Relaxed structures: BaAu3Ga

Superlattices of BaAu3Ga and CaAu3Ga were built with (001) interfaces. Each has n planes of Ba and then n of Ca, and n was varied. Each stands free: its atoms and lattice relaxed, so the two kinds of layer share one in-plane lattice. The two pure crystals are given unstrained, in the same structure.

BaAu3Ga (I4mm), relaxed in PBEsol (GPAW):
{"group": "I4mm", "cell": {"a": 4.763, "c": 10.154}, "sites": [["Au", "2a", 0, 0, 0.6043], ["Au", "4b", 0, 0.5, 0.2562], ["Ba", "2a", 0, 0, 0.0006], ["Ga", "2a", 0, 0, 0.3568]]}

BaCaAu6Ga2 (P4mm), 1 + 1 superlattice, unstable to distortion according to a learned potential, relaxed in r2SCAN (VASP):
{"group": "P4mm", "cell": {"a": 4.795, "c": 9.795}, "sites": [["Au", "1a", 0, 0, 0.6065], ["Au", "1b", 0.5, 0.5, 0.1028], ["Au", "2c", 0, 0.5, 0.2452], ["Au", "2c", 0, 0.5, 0.7732], ["Ba", "1b", 0.5, 0.5, 0.5003], ["Ca", "1a", 0, 0, 0.9992], ["Ga", "1a", 0, 0, 0.3472], ["Ga", "1b", 0.5, 0.5, 0.8552]]}

BaCaAu6Ga2 (P4mm), 2 + 2 superlattice, unstable to distortion according to a learned potential, relaxed in PBEsol (GPAW):
{"group": "P4mm", "cell": {"a": 4.502, "c": 21.621}, "sites": [["Au", "1a", 0, 0, 0.2937], ["Au", "1a", 0, 0, 0.8035], ["Au", "1b", 0.5, 0.5, 0.0511], ["Au", "1b", 0.5, 0.5, 0.5463], ["Au", "2c", 0, 0.5, 0.1268], ["Au", "2c", 0, 0.5, 0.3696], ["Au", "2c", 0, 0.5, 0.6276], ["Au", "2c", 0, 0.5, 0.8845], ["Ba", "1a", 0, 0, 0.4975], ["Ba", "1b", 0.5, 0.5, 0.7536], ["Ca", "1a", 0, 0, 0.0035], ["Ca", "1b", 0.5, 0.5, 0.2471], ["Ga", "1a", 0, 0, 0.1816], ["Ga", "1a", 0, 0, 0.6857], ["Ga", "1b", 0.5, 0.5, 0.4281], ["Ga", "1b", 0.5, 0.5, 0.9391]]}

CaAu3Ga (I4mm), relaxed in PBEsol (GPAW):
{"group": "I4mm", "cell": {"a": 4.192, "c": 11.638}, "sites": [["Au", "2a", 0, 0, 0.5897], ["Au", "4b", 0, 0.5, 0.2518], ["Ca", "2a", 0, 0, 0.0012], ["Ga", "2a", 0, 0, 0.3794]]}
